Relaxed structures: Ti2CN

The amount of Zr in Ti2CN was varied, by putting it in place of one Ti atom in cells of 28, 16 and 8 atoms. In each cell the atoms and the lattice relaxed.

Zr substituting for Ti in Ti2CN (R-3m), 7.14% Zr, relaxed in PBE (VASP):
{"group": "R3", "cell": {"a": 8.077, "c": 15.014}, "sites": [["C", "3a", 0, 0, 0.7144], ["C", "9b", 0.0471, 0.2375, 0.381], ["C", "9b", 0.1374, 0.716, 0.7161], ["N", "3a", 0, 0, 0.2147], ["N", "9b", 0.0497, 0.246, 0.8789], ["N", "9b", 0.1434, 0.7141, 0.2144], ["Ti", "3a", 0, 0, 0.4637], ["Ti", "9b", 0.0458, 0.2347, 0.632], ["Ti", "9b", 0.048, 0.2395, 0.1309], ["Ti", "9b", 0.1425, 0.7163, 0.4625], ["Ti", "9b", 0.1437, 0.7117, 0.9656], ["Zr", "3a", 0, 0, 0.9629]]}

Zr substituting for Ti in Ti2CN (R-3m), 12.5% Zr, relaxed in PBE (VASP):
{"group": "R3m", "cell": {"a": 6.141, "c": 15.075}, "sites": [["C", "3a", 0, 0, 0.5002], ["C", "9b", 0.1704, 0.3409, 0.8352], ["N", "3a", 0, 0, 0.0001], ["N", "9b", 0.0082, 0.5041, 0.9981], ["Ti", "3a", 0, 0, 0.251], ["Ti", "9b", 0.0012, 0.5006, 0.7517], ["Ti", "9b", 0.1674, 0.3349, 0.5818], ["Zr", "3a", 0, 0, 0.7482]]}

Zr substituting for Ti in Ti2CN (R-3m), 25% Zr, relaxed in PBE (VASP):
8
Lattice="-3.1053 0 0 1.5526 -2.6893 0 1.5526 -0.8964 10.1354" pbc="T T T"
Zr 0 -1.793 1.258
N -1.553 -0.896 2.653
Ti 1.553 -2.689 3.903
C 0 -1.793 5.109
Ti -1.553 -0.896 6.326
N 1.553 -2.689 7.56
Ti 0 -1.793 8.797
C -1.553 -0.896 10.003
